Tetragonal MgLi2SiS4 from first principles

MgLi2SiS4 was built from MgCu2SiSe4 (I-42m) by replacing Cu by Li, then replacing Se by S.

How was it computed?
The geometry is from HSE06 (VASP, 520 eV cutoff) under symmetry constraints. Values from r2SCAN (VASP) and the machine-learned potential PET-MAD-S 1.6 follow a separate relaxation.

Computing times, on virtual CPUs of a shared Intel Xeon server
Method | k-points | One run
HSE06 (VASP) | 3×3×3 | not given
r2SCAN (VASP) | 7×7×7 | not given
r2SCAN-L (VASP) | 7×7×7 | not given
SCAN (GPAW) | 7×7×7 | 4.8 min on 4 CPUs
HSEsol (VASP) | 4×4×4 | not given
HSE06+BSE (VASP) | 6×6×6 | not given
PET-MAD-S 1.6 | n/a | under 1 s on 1 CPU
One run is the wall time to compute the 8-atom cell from scratch, at fixed geometry with those k-points, plus any analysis of its bands, orbitals and charges, which differs between methods. Semilocal runs correct the energies, forces and stresses of HSE06 (VASP) for a coarse k-mesh, and a single run's time leaves them out. The time of a method with +BSE in its name includes its semilocal bands and screening, but not the run whose gap it borrows.

The formation energy's elemental references include the S8 molecule. Optical values are for the mean permittivity over polarisations, from direct transitions, broadened by 0.1 eV or more, and lack excitons, local fields and phonons. They have a k-mesh of their own (12×12×12), which can leave them a few per cent off. For HSE06 they come from its own bands, often on a coarser mesh. The onset of absorption is not the band gap. In tests on known crystals, it was typically 23% too low in PBEsol and 8% too low in r2SCAN, but 9% too high with the hybrid HSE06. In tests on transparent crystals, the index at 589 nm was typically 11% too high in PBEsol and 6% too high in r2SCAN, and 3 or 4% off with the hybrid HSE06. The HSE06 k-mesh is coarse, which can put its gap about 0.05 eV off.

Where are the atoms?
The crystal is tetragonal (I-42m). Its primitive cell in extended XYZ format, in Å:
8
Lattice="-2.6915 2.6915 5.4967 2.6915 -2.6915 5.4967 2.6915 2.6915 -5.4967" pbc="T T T"
Mg 0 0 0
Si 0 0 5.497
Li 2.692 0 2.748
Li 0 2.692 2.748
S 1.2 -1.2 4.208
S 1.492 1.492 1.289
S -1.2 1.2 4.208
S 1.2 1.2 6.786

Li has 4 S at 2.41 Å; Mg has 4 S at 2.47 Å; Si has 4 S at 2.13 Å.

What is known of its stability?
At 0 K, PBEsol in the program VASP finds no imaginary vibration at the zone centre.

What does the calculation predict?
Property | Method and value
Band gap (eV) | HSE06 gives 4.33, r2SCAN gives 3.68
Formation energy (eV/atom) | HSE06 gives −1.264, r2SCAN gives −1.347, PET-MAD-S 1.6 gives −1.355
Volume per atom (Å³) | HSE06 gives 19.91, r2SCAN gives 19.90, PET-MAD-S 1.6 gives 19.98
Onset of strong absorption (10 per μm), in eV | HSE06 gives 5.34, r2SCAN gives 4.71
Reflectance at 589 nm (%) | HSE06 gives 12.1, r2SCAN gives 13.4
Refractive index at 589 nm | HSE06 gives 2.06, r2SCAN gives 2.16

In HSE06 the gap is indirect; the conduction edge is mainly Si p, S s and Mg p. Excitons were added by the Bethe-Salpeter equation (HSE06+BSE, in VASP), on r2SCAN bands moved rigidly to the gap of HSE06. In tests, such excitons' binding energies lay 10 to 90% above those of published calculations. The ions are held still. In a polar crystal their screening weakens the real binding, at times severalfold if it is well under 1 eV. The equation's k-mesh and limited bands can put its refractive index 5% off, or 10% near the absorption edge. HSE06's gap is often 1 to 3 eV too narrow in a wide-gap crystal, and about 1 eV in a thin film, which puts the excitons too low by as much, and an index up to 15% too high. In HSE06+BSE, the lowest direct exciton's binding energy is 0.73 eV and the mean refractive index at 589 nm is 2.21. The binding energy counts from the smallest direct gap, and that exciton is dark or weak.